Relaxed structures: Cs2WCl6

In Cs2WCl6, every Cs atom was replaced by K, Rb or Tl. Each began in the structure of Cs2WCl6, and the atoms and the lattice relaxed within its symmetry.

K2WCl6 (Fm-3m), relaxed in PBE:
{"group": "Fm-3m", "cell": {"a": 10.007}, "sites": [["Cl", "24e", 0, 0, 0.238], ["K", "8c", 0.25, 0.25, 0.25], ["W", "4a", 0, 0, 0]]}

Rb2WCl6 (Fm-3m), relaxed in PBE:
{"group": "Fm-3m", "cell": {"a": 10.223}, "sites": [["Cl", "24e", 0, 0, 0.2334], ["Rb", "8c", 0.25, 0.25, 0.25], ["W", "4a", 0, 0, 0]]}

Tl2WCl6 (Fm-3m), relaxed in PBE:
{"group": "Fm-3m", "cell": {"a": 10.071}, "sites": [["Cl", "24e", 0, 0, 0.2359], ["Tl", "8c", 0.25, 0.25, 0.25], ["W", "4a", 0, 0, 0]]}

Tl2WCl6 (Fm-3m), held on the lattice of Cs2WCl6, relaxed in PBE:
{"group": "Fm-3m", "cell": {"a": 10.57}, "sites": [["Cl", "24e", 0, 0, 0.2256], ["Tl", "8c", 0.25, 0.25, 0.25], ["W", "4a", 0, 0, 0]]}
